Relaxed structures: LaCuOTe

Films of LaCuOTe with (100) faces were cut to different thicknesses. Each has the bulk's composition, and bare surfaces. Indices refer to the conventional cell of the ordered crystal (P4/nmm). The in-plane lattice was held at the bulk's, and all atoms relaxed.

LaCuOTe (P4/nmm), relaxed in PBE (VASP):
{"group": "P4/nmm", "origin": 2, "cell": {"a": 4.189, "c": 9.43}, "sites": [["Cu", "2b", 0.25, 0.75, 0.5], ["La", "2c", 0.25, 0.25, 0.8743], ["O", "2a", 0.25, 0.75, 0], ["Te", "2c", 0.25, 0.25, 0.3248]]}

The (100) surface of LaCuOTe (P4/nmm), 4.2 Å film, relaxed in PBE (VASP):
8
Lattice="4.1889 0 0 0 9.4303 0 0 0 15.0945" pbc="T T F"
Te 0 3.475 5.872
O 2.094 8.846 6.768
Cu 2.094 4.542 6.952
La 0 7.977 7.36
La 2.094 1.453 7.734
Cu 0 4.888 8.143
O 0 0.584 8.327
Te 2.094 5.955 9.222

The (100) surface of LaCuOTe (P4/nmm), 6.3 Å film, relaxed in PBE (VASP):
12
Lattice="4.1889 0 0 0 9.4303 0 0 0 17.189" pbc="T T F"
Te 0 3.154 6.25
La 0 8.497 6.645
O 2.094 9.351 6.613
Cu 2.094 4.356 7.141
O 0 0.197 8.595
La 2.094 1.429 8.595
Cu 0 4.308 8.595
Te 2.094 6.525 8.595
Cu 2.094 4.356 10.048
La 0 8.497 10.544
O 2.094 9.351 10.576
Te 0 3.154 10.939

The (100) surface of LaCuOTe (P4/nmm), 8.4 Å film, relaxed in PBE (VASP):
16
Lattice="4.1889 0 0 0 9.4303 0 0 0 19.2836" pbc="T T F"
Te 0 3.011 6.341
O 2.094 9.225 6.616
La 0 8.334 6.696
Cu 2.094 4.217 7.121
La 2.094 1.242 8.523
Te 2.094 6.381 8.511
O 0 0.014 8.625
Cu 0 4.516 8.596
Cu 2.094 4.914 10.687
O 2.094 9.416 10.659
Te 0 3.049 10.772
La 0 8.188 10.761
Cu 0 5.214 12.162
La 2.094 1.097 12.587
O 0 0.205 12.668
Te 2.094 6.419 12.943
